Relaxed structures: Ta2NbC3

In Ta2NbC3, every Nb atom was replaced by Ti, V or Zr. Each began in the structure of Ta2NbC3, and the atoms and the lattice relaxed within its symmetry.

Ta2NbC3 (P4/nmm), relaxed in PBEsol (our DFT code):
{"group": "P4/nmm", "origin": 2, "cell": {"a": 3.142, "c": 13.338}, "sites": [["C", "2c", 0.25, 0.25, 0.2505], ["C", "2c", 0.25, 0.25, 0.5848], ["C", "2c", 0.25, 0.25, 0.9145], ["Nb", "2c", 0.25, 0.25, 0.0802], ["Ta", "2c", 0.25, 0.25, 0.4193], ["Ta", "2c", 0.25, 0.25, 0.7506]]}

Ta2NbC3 (P4/nmm), relaxed in BLYP (Quantum ESPRESSO):
{"group": "P4/nmm", "origin": 2, "cell": {"a": 3.203, "c": 13.604}, "sites": [["C", "2c", 0.25, 0.25, 0.2507], ["C", "2c", 0.25, 0.25, 0.5848], ["C", "2c", 0.25, 0.25, 0.9143], ["Nb", "2c", 0.25, 0.25, 0.0795], ["Ta", "2c", 0.25, 0.25, 0.4196], ["Ta", "2c", 0.25, 0.25, 0.751]]}

Ta2NbC3 (P4/nmm), relaxed in BEEF-vdW (VASP):
{"group": "P4/nmm", "origin": 2, "cell": {"a": 3.168, "c": 13.451}, "sites": [["C", "2c", 0.25, 0.25, 0.2505], ["C", "2c", 0.25, 0.25, 0.5849], ["C", "2c", 0.25, 0.25, 0.9145], ["Nb", "2c", 0.25, 0.25, 0.0798], ["Ta", "2c", 0.25, 0.25, 0.4195], ["Ta", "2c", 0.25, 0.25, 0.7509]]}

Ta2NbC3 (P4/nmm), relaxed in r2SCAN+SOC (our DFT code):
{"group": "P4/nmm", "origin": 2, "cell": {"a": 3.159, "c": 13.415}, "sites": [["C", "2c", 0.25, 0.25, 0.2509], ["C", "2c", 0.25, 0.25, 0.5849], ["C", "2c", 0.25, 0.25, 0.914], ["Nb", "2c", 0.25, 0.25, 0.0797], ["Ta", "2c", 0.25, 0.25, 0.4198], ["Ta", "2c", 0.25, 0.25, 0.7505]]}

Ta2NbC3 (P4/nmm), relaxed in HSE06 (our DFT code):
{"group": "P4/nmm", "origin": 2, "cell": {"a": 3.148, "c": 13.36}, "sites": [["C", "2c", 0.25, 0.25, 0.2504], ["C", "2c", 0.25, 0.25, 0.585], ["C", "2c", 0.25, 0.25, 0.9146], ["Nb", "2c", 0.25, 0.25, 0.0794], ["Ta", "2c", 0.25, 0.25, 0.4196], ["Ta", "2c", 0.25, 0.25, 0.751]]}

Ta2NbC3 (P4/nmm), relaxed in WC (SIESTA):
{"group": "P4/nmm", "origin": 2, "cell": {"a": 3.15, "c": 13.376}, "sites": [["C", "2c", 0.25, 0.25, 0.2508], ["C", "2c", 0.25, 0.25, 0.5847], ["C", "2c", 0.25, 0.25, 0.9143], ["Nb", "2c", 0.25, 0.25, 0.0803], ["Ta", "2c", 0.25, 0.25, 0.4193], ["Ta", "2c", 0.25, 0.25, 0.7506]]}

Ta2TiC3 (P4/nmm), relaxed in r2SCAN (our DFT code):
{"group": "P4/nmm", "origin": 2, "cell": {"a": 3.134, "c": 13.219}, "sites": [["C", "2c", 0.25, 0.25, 0.2461], ["C", "2c", 0.25, 0.25, 0.5845], ["C", "2c", 0.25, 0.25, 0.919], ["Ta", "2c", 0.25, 0.25, 0.4157], ["Ta", "2c", 0.25, 0.25, 0.7567], ["Ti", "2c", 0.25, 0.25, 0.0789]]}

Ta2TiC3 (P4/nmm), relaxed in PBEsol (our DFT code):
{"group": "P4/nmm", "origin": 2, "cell": {"a": 3.116, "c": 13.144}, "sites": [["C", "2c", 0.25, 0.25, 0.2458], ["C", "2c", 0.25, 0.25, 0.5846], ["C", "2c", 0.25, 0.25, 0.9193], ["Ta", "2c", 0.25, 0.25, 0.4155], ["Ta", "2c", 0.25, 0.25, 0.7563], ["Ti", "2c", 0.25, 0.25, 0.0793]]}

Ta2TiC3 (P4/nmm), relaxed in BEEF-vdW (VASP):
{"group": "P4/nmm", "origin": 2, "cell": {"a": 3.143, "c": 13.26}, "sites": [["C", "2c", 0.25, 0.25, 0.2458], ["C", "2c", 0.25, 0.25, 0.5846], ["C", "2c", 0.25, 0.25, 0.9191], ["Ta", "2c", 0.25, 0.25, 0.4156], ["Ta", "2c", 0.25, 0.25, 0.7566], ["Ti", "2c", 0.25, 0.25, 0.0791]]}

Ta2TiC3 (P4/nmm), relaxed in r2SCAN+SOC (our DFT code):
{"group": "P4/nmm", "origin": 2, "cell": {"a": 3.133, "c": 13.215}, "sites": [["C", "2c", 0.25, 0.25, 0.2462], ["C", "2c", 0.25, 0.25, 0.5845], ["C", "2c", 0.25, 0.25, 0.9189], ["Ta", "2c", 0.25, 0.25, 0.4157], ["Ta", "2c", 0.25, 0.25, 0.7566], ["Ti", "2c", 0.25, 0.25, 0.0789]]}

Ta2TiC3 (P4/nmm), relaxed in HSE06 (our DFT code):
{"group": "P4/nmm", "origin": 2, "cell": {"a": 3.124, "c": 13.156}, "sites": [["C", "2c", 0.25, 0.25, 0.2457], ["C", "2c", 0.25, 0.25, 0.5845], ["C", "2c", 0.25, 0.25, 0.9195], ["Ta", "2c", 0.25, 0.25, 0.4157], ["Ta", "2c", 0.25, 0.25, 0.7564], ["Ti", "2c", 0.25, 0.25, 0.0788]]}

Ta2VC3 (P4/nmm), relaxed in PBEsol (our DFT code):
{"group": "P4/nmm", "origin": 2, "cell": {"a": 3.085, "c": 13.044}, "sites": [["C", "2c", 0.25, 0.25, 0.2422], ["C", "2c", 0.25, 0.25, 0.5875], ["C", "2c", 0.25, 0.25, 0.9232], ["Ta", "2c", 0.25, 0.25, 0.4162], ["Ta", "2c", 0.25, 0.25, 0.7609], ["V", "2c", 0.25, 0.25, 0.0749]]}

Ta2VC3 (P4/nmm), relaxed in BEEF-vdW (VASP):
{"group": "P4/nmm", "origin": 2, "cell": {"a": 3.111, "c": 13.18}, "sites": [["C", "2c", 0.25, 0.25, 0.2424], ["C", "2c", 0.25, 0.25, 0.5877], ["C", "2c", 0.25, 0.25, 0.9229], ["Ta", "2c", 0.25, 0.25, 0.4165], ["Ta", "2c", 0.25, 0.25, 0.7614], ["V", "2c", 0.25, 0.25, 0.0744]]}

Ta2VC3 (P4/nmm), relaxed in r2SCAN+SOC (our DFT code):
{"group": "P4/nmm", "origin": 2, "cell": {"a": 3.098, "c": 13.14}, "sites": [["C", "2c", 0.25, 0.25, 0.2425], ["C", "2c", 0.25, 0.25, 0.5879], ["C", "2c", 0.25, 0.25, 0.9229], ["Ta", "2c", 0.25, 0.25, 0.4168], ["Ta", "2c", 0.25, 0.25, 0.7619], ["V", "2c", 0.25, 0.25, 0.0738]]}

Ta2VC3 (P4/nmm), relaxed in HSE06 (our DFT code):
{"group": "P4/nmm", "origin": 2, "cell": {"a": 3.086, "c": 13.085}, "sites": [["C", "2c", 0.25, 0.25, 0.2421], ["C", "2c", 0.25, 0.25, 0.5881], ["C", "2c", 0.25, 0.25, 0.9236], ["Ta", "2c", 0.25, 0.25, 0.4166], ["Ta", "2c", 0.25, 0.25, 0.7624], ["V", "2c", 0.25, 0.25, 0.0732]]}

Ta2ZrC3 (P4/nmm), relaxed in r2SCAN (our DFT code):
{"group": "P4/nmm", "origin": 2, "cell": {"a": 3.214, "c": 13.587}, "sites": [["C", "2c", 0.25, 0.25, 0.2566], ["C", "2c", 0.25, 0.25, 0.5819], ["C", "2c", 0.25, 0.25, 0.9099], ["Ta", "2c", 0.25, 0.25, 0.4187], ["Ta", "2c", 0.25, 0.25, 0.7465], ["Zr", "2c", 0.25, 0.25, 0.0861]]}

Ta2ZrC3 (P4/nmm), relaxed in PBEsol (our DFT code):
{"group": "P4/nmm", "origin": 2, "cell": {"a": 3.193, "c": 13.508}, "sites": [["C", "2c", 0.25, 0.25, 0.256], ["C", "2c", 0.25, 0.25, 0.582], ["C", "2c", 0.25, 0.25, 0.9104], ["Ta", "2c", 0.25, 0.25, 0.4186], ["Ta", "2c", 0.25, 0.25, 0.7467], ["Zr", "2c", 0.25, 0.25, 0.0859]]}

Ta2ZrC3 (P4/nmm), relaxed in BLYP (Quantum ESPRESSO):
{"group": "P4/nmm", "origin": 2, "cell": {"a": 3.257, "c": 13.763}, "sites": [["C", "2c", 0.25, 0.25, 0.2563], ["C", "2c", 0.25, 0.25, 0.5819], ["C", "2c", 0.25, 0.25, 0.9102], ["Ta", "2c", 0.25, 0.25, 0.4186], ["Ta", "2c", 0.25, 0.25, 0.7468], ["Zr", "2c", 0.25, 0.25, 0.086]]}

Ta2ZrC3 (P4/nmm), relaxed in BEEF-vdW (VASP):
{"group": "P4/nmm", "origin": 2, "cell": {"a": 3.222, "c": 13.621}, "sites": [["C", "2c", 0.25, 0.25, 0.2561], ["C", "2c", 0.25, 0.25, 0.582], ["C", "2c", 0.25, 0.25, 0.9104], ["Ta", "2c", 0.25, 0.25, 0.4186], ["Ta", "2c", 0.25, 0.25, 0.7468], ["Zr", "2c", 0.25, 0.25, 0.0859]]}

Ta2ZrC3 (P4/nmm), relaxed in r2SCAN+SOC (our DFT code):
{"group": "P4/nmm", "origin": 2, "cell": {"a": 3.214, "c": 13.583}, "sites": [["C", "2c", 0.25, 0.25, 0.2567], ["C", "2c", 0.25, 0.25, 0.5819], ["C", "2c", 0.25, 0.25, 0.9098], ["Ta", "2c", 0.25, 0.25, 0.4187], ["Ta", "2c", 0.25, 0.25, 0.7464], ["Zr", "2c", 0.25, 0.25, 0.0861]]}

Ta2ZrC3 (P4/nmm), relaxed in HSE06 (our DFT code):
{"group": "P4/nmm", "origin": 2, "cell": {"a": 3.203, "c": 13.534}, "sites": [["C", "2c", 0.25, 0.25, 0.2562], ["C", "2c", 0.25, 0.25, 0.582], ["C", "2c", 0.25, 0.25, 0.9102], ["Ta", "2c", 0.25, 0.25, 0.4185], ["Ta", "2c", 0.25, 0.25, 0.7469], ["Zr", "2c", 0.25, 0.25, 0.0858]]}

Ta2ZrC3 (P4/nmm), relaxed in WC (SIESTA):
{"group": "P4/nmm", "origin": 2, "cell": {"a": 3.201, "c": 13.536}, "sites": [["C", "2c", 0.25, 0.25, 0.256], ["C", "2c", 0.25, 0.25, 0.582], ["C", "2c", 0.25, 0.25, 0.9103], ["Ta", "2c", 0.25, 0.25, 0.4186], ["Ta", "2c", 0.25, 0.25, 0.7467], ["Zr", "2c", 0.25, 0.25, 0.0858]]}

Ta2VC3 (P4/nmm), held on the lattice of Ta2NbC3, relaxed in r2SCAN (our DFT code):
{"group": "P4/nmm", "origin": 2, "cell": {"a": 3.16, "c": 13.419}, "sites": [["C", "2c", 0.25, 0.25, 0.2425], ["C", "2c", 0.25, 0.25, 0.5874], ["C", "2c", 0.25, 0.25, 0.9228], ["Ta", "2c", 0.25, 0.25, 0.4172], ["Ta", "2c", 0.25, 0.25, 0.7633], ["V", "2c", 0.25, 0.25, 0.0725]]}

Ta2VC3 (P4/nmm), held on the lattice of Ta2NbC3, relaxed in PBEsol (our DFT code):
{"group": "P4/nmm", "origin": 2, "cell": {"a": 3.142, "c": 13.338}, "sites": [["C", "2c", 0.25, 0.25, 0.2423], ["C", "2c", 0.25, 0.25, 0.5874], ["C", "2c", 0.25, 0.25, 0.923], ["Ta", "2c", 0.25, 0.25, 0.4168], ["Ta", "2c", 0.25, 0.25, 0.762], ["V", "2c", 0.25, 0.25, 0.0736]]}

Ta2VC3 (P4/nmm), held on the lattice of Ta2NbC3, relaxed in BEEF-vdW (VASP):
{"group": "P4/nmm", "origin": 2, "cell": {"a": 3.168, "c": 13.451}, "sites": [["C", "2c", 0.25, 0.25, 0.2425], ["C", "2c", 0.25, 0.25, 0.5875], ["C", "2c", 0.25, 0.25, 0.9227], ["Ta", "2c", 0.25, 0.25, 0.4171], ["Ta", "2c", 0.25, 0.25, 0.7626], ["V", "2c", 0.25, 0.25, 0.0733]]}

Ta2VC3 (P4/nmm), held on the lattice of Ta2NbC3, relaxed in r2SCAN+SOC (our DFT code):
{"group": "P4/nmm", "origin": 2, "cell": {"a": 3.159, "c": 13.415}, "sites": [["C", "2c", 0.25, 0.25, 0.2425], ["C", "2c", 0.25, 0.25, 0.5875], ["C", "2c", 0.25, 0.25, 0.9227], ["Ta", "2c", 0.25, 0.25, 0.4173], ["Ta", "2c", 0.25, 0.25, 0.7632], ["V", "2c", 0.25, 0.25, 0.0725]]}

Ta2VC3 (P4/nmm), held on the lattice of Ta2NbC3, relaxed in HSE06 (our DFT code):
{"group": "P4/nmm", "origin": 2, "cell": {"a": 3.148, "c": 13.36}, "sites": [["C", "2c", 0.25, 0.25, 0.2422], ["C", "2c", 0.25, 0.25, 0.5876], ["C", "2c", 0.25, 0.25, 0.9234], ["Ta", "2c", 0.25, 0.25, 0.4172], ["Ta", "2c", 0.25, 0.25, 0.7637], ["V", "2c", 0.25, 0.25, 0.0717]]}
